Relaxed structures: Ti2WC2

In Ti2WC2, one Ti atom in 14 (3-fold site) was replaced by Nb or Hf. All runs used one cell of 35 atoms, in which the atoms and the lattice relaxed.

Ti2WC2 (R3m), relaxed in PBEsol (our DFT code):
{"group": "R3m", "cell": {"a": 3.015, "c": 21.675}, "sites": [["C", "3a", 0, 0, 0.3916], ["C", "3a", 0, 0, 0.6074], ["Ti", "3a", 0, 0, 0.0003], ["Ti", "3a", 0, 0, 0.2217], ["W", "3a", 0, 0, 0.779]]}

Ti2WC2 (R3m), relaxed in BEEF-vdW (VASP):
{"group": "R3m", "cell": {"a": 3.042, "c": 21.878}, "sites": [["C", "3a", 0, 0, 0.3927], ["C", "3a", 0, 0, 0.6084], ["Ti", "3a", 0, 0, 0.7784], ["Ti", "3a", 0, 0, 0.9997], ["W", "3a", 0, 0, 0.2208]]}

Ti2WC2 (R3m), relaxed in HSE06 (our DFT code):
{"group": "R3m", "cell": {"a": 3.016, "c": 21.758}, "sites": [["C", "3a", 0, 0, 0.3927], ["C", "3a", 0, 0, 0.6087], ["Ti", "3a", 0, 0, 0.7783], ["Ti", "3a", 0, 0, 0.9994], ["W", "3a", 0, 0, 0.2209]]}

Nb substituting for Ti (3-fold site) in Ti2WC2 (R3m), 1 in 14, relaxed in r2SCAN (our DFT code):
{"group": "R3", "cell": {"a": 8.051, "c": 21.786}, "sites": [["C", "3a", 0, 0, 0.2497], ["C", "3a", 0, 0, 0.4652], ["C", "9b", 0.0476, 0.8096, 0.9165], ["C", "9b", 0.048, 0.81, 0.132], ["C", "9b", 0.1416, 0.4269, 0.2497], ["C", "9b", 0.1428, 0.4286, 0.4653], ["Nb", "3a", 0, 0, 0.6365], ["Ti", "3a", 0, 0, 0.8565], ["Ti", "9b", 0.0456, 0.8096, 0.3024], ["Ti", "9b", 0.0477, 0.809, 0.5231], ["Ti", "9b", 0.1429, 0.4286, 0.8567], ["Ti", "9b", 0.1435, 0.4307, 0.6357], ["W", "3a", 0, 0, 0.0783], ["W", "9b", 0.0475, 0.8093, 0.7451], ["W", "9b", 0.1433, 0.4284, 0.0781]]}

Nb substituting for Ti (3-fold site) in Ti2WC2 (R3m), 1 in 14, relaxed in PBEsol (our DFT code):
{"group": "R3", "cell": {"a": 8.003, "c": 21.636}, "sites": [["C", "3a", 0, 0, 0.1068], ["C", "3a", 0, 0, 0.3225], ["C", "9b", 0.0475, 0.8095, 0.7736], ["C", "9b", 0.048, 0.81, 0.9893], ["C", "9b", 0.1414, 0.4266, 0.1067], ["C", "9b", 0.1427, 0.4286, 0.3226], ["Nb", "3a", 0, 0, 0.4934], ["Ti", "3a", 0, 0, 0.7136], ["Ti", "9b", 0.0457, 0.8097, 0.1593], ["Ti", "9b", 0.0477, 0.8091, 0.3803], ["Ti", "9b", 0.143, 0.4286, 0.7139], ["Ti", "9b", 0.1436, 0.4307, 0.4926], ["W", "3a", 0, 0, 0.9355], ["W", "9b", 0.0475, 0.8093, 0.6024], ["W", "9b", 0.1432, 0.4284, 0.9353]]}

Nb substituting for Ti (3-fold site) in Ti2WC2 (R3m), 1 in 14, relaxed in BEEF-vdW (VASP):
{"group": "R3", "cell": {"a": 8.074, "c": 21.841}, "sites": [["C", "3a", 0, 0, 0.6775], ["C", "3a", 0, 0, 0.8932], ["C", "9b", 0.0475, 0.2381, 0.3441], ["C", "9b", 0.048, 0.2398, 0.5599], ["C", "9b", 0.1429, 0.7142, 0.893], ["C", "9b", 0.1434, 0.7146, 0.6773], ["Nb", "3a", 0, 0, 0.5068], ["Ti", "3a", 0, 0, 0.2864], ["Ti", "9b", 0.0462, 0.236, 0.1739], ["Ti", "9b", 0.0477, 0.2381, 0.9528], ["Ti", "9b", 0.1423, 0.7144, 0.2864], ["Ti", "9b", 0.1429, 0.7123, 0.5072], ["W", "3a", 0, 0, 0.0646], ["W", "9b", 0.0481, 0.2382, 0.7315], ["W", "9b", 0.1426, 0.7142, 0.0644]]}

Nb substituting for Ti (3-fold site) in Ti2WC2 (R3m), 1 in 14, relaxed in HSE06 (our DFT code):
{"group": "R3", "cell": {"a": 8.009, "c": 21.701}, "sites": [["C", "3a", 0, 0, 0.2498], ["C", "3a", 0, 0, 0.4657], ["C", "9b", 0.0476, 0.8097, 0.9165], ["C", "9b", 0.0479, 0.81, 0.1326], ["C", "9b", 0.1415, 0.4268, 0.2497], ["C", "9b", 0.1427, 0.4286, 0.4658], ["Nb", "3a", 0, 0, 0.6362], ["Ti", "3a", 0, 0, 0.8561], ["Ti", "9b", 0.0455, 0.8096, 0.3022], ["Ti", "9b", 0.0477, 0.8091, 0.5228], ["Ti", "9b", 0.1429, 0.4286, 0.8564], ["Ti", "9b", 0.1434, 0.4308, 0.6354], ["W", "3a", 0, 0, 0.0785], ["W", "9b", 0.0475, 0.8093, 0.7452], ["W", "9b", 0.1433, 0.4283, 0.0781]]}

Hf substituting for Ti (3-fold site) in Ti2WC2 (R3m), 1 in 14, relaxed in r2SCAN (our DFT code):
{"group": "R3", "cell": {"a": 8.055, "c": 21.915}, "sites": [["C", "3a", 0, 0, 0.2495], ["C", "3a", 0, 0, 0.465], ["C", "9b", 0.0468, 0.8088, 0.9163], ["C", "9b", 0.0494, 0.8111, 0.1321], ["C", "9b", 0.1386, 0.4233, 0.2488], ["C", "9b", 0.1432, 0.4291, 0.4656], ["Hf", "3a", 0, 0, 0.639], ["Ti", "3a", 0, 0, 0.8567], ["Ti", "9b", 0.0462, 0.8104, 0.3018], ["Ti", "9b", 0.0475, 0.8094, 0.5233], ["Ti", "9b", 0.1432, 0.4311, 0.6351], ["Ti", "9b", 0.1433, 0.4286, 0.8567], ["W", "3a", 0, 0, 0.0782], ["W", "9b", 0.0479, 0.807, 0.7461], ["W", "9b", 0.1414, 0.4287, 0.078]]}

Hf substituting for Ti (3-fold site) in Ti2WC2 (R3m), 1 in 14, relaxed in PBEsol (our DFT code):
{"group": "R3", "cell": {"a": 8.007, "c": 21.769}, "sites": [["C", "3a", 0, 0, 0.5349], ["C", "3a", 0, 0, 0.7507], ["C", "9b", 0.0474, 0.2376, 0.2009], ["C", "9b", 0.0486, 0.2434, 0.418], ["C", "9b", 0.1421, 0.7135, 0.7504], ["C", "9b", 0.1446, 0.7162, 0.5344], ["Hf", "3a", 0, 0, 0.361], ["Ti", "3a", 0, 0, 0.1433], ["Ti", "9b", 0.0455, 0.2356, 0.0318], ["Ti", "9b", 0.0484, 0.2381, 0.81], ["Ti", "9b", 0.1428, 0.7142, 0.1433], ["Ti", "9b", 0.1438, 0.7129, 0.3651], ["W", "3a", 0, 0, 0.9217], ["W", "9b", 0.046, 0.238, 0.5886], ["W", "9b", 0.1402, 0.7145, 0.9204]]}

Hf substituting for Ti (3-fold site) in Ti2WC2 (R3m), 1 in 14, relaxed in BEEF-vdW (VASP):
{"group": "R3", "cell": {"a": 8.079, "c": 21.972}, "sites": [["C", "3a", 0, 0, 0.1791], ["C", "3a", 0, 0, 0.9635], ["C", "9b", 0.0474, 0.2376, 0.6295], ["C", "9b", 0.0486, 0.2434, 0.8466], ["C", "9b", 0.1421, 0.7134, 0.1789], ["C", "9b", 0.1446, 0.7162, 0.9629], ["Hf", "3a", 0, 0, 0.7897], ["Ti", "3a", 0, 0, 0.5719], ["Ti", "9b", 0.0456, 0.2356, 0.4602], ["Ti", "9b", 0.0483, 0.2381, 0.2386], ["Ti", "9b", 0.1428, 0.7142, 0.5719], ["Ti", "9b", 0.1437, 0.7129, 0.7935], ["W", "3a", 0, 0, 0.3505], ["W", "9b", 0.046, 0.238, 0.0173], ["W", "9b", 0.1401, 0.7146, 0.3491]]}

Hf substituting for Ti (3-fold site) in Ti2WC2 (R3m), 1 in 14, relaxed in HSE06 (our DFT code):
{"group": "R3", "cell": {"a": 8.011, "c": 21.856}, "sites": [["C", "3a", 0, 0, 0.5344], ["C", "3a", 0, 0, 0.7505], ["C", "9b", 0.0474, 0.2376, 0.2005], ["C", "9b", 0.0488, 0.2442, 0.4181], ["C", "9b", 0.142, 0.7133, 0.7503], ["C", "9b", 0.1445, 0.7162, 0.534], ["Hf", "3a", 0, 0, 0.361], ["Ti", "3a", 0, 0, 0.1437], ["Ti", "9b", 0.0453, 0.2355, 0.0318], ["Ti", "9b", 0.0482, 0.2381, 0.8103], ["Ti", "9b", 0.1428, 0.7142, 0.1436], ["Ti", "9b", 0.1438, 0.7129, 0.3651], ["W", "3a", 0, 0, 0.9218], ["W", "9b", 0.0459, 0.2379, 0.5886], ["W", "9b", 0.14, 0.7145, 0.9205]]}
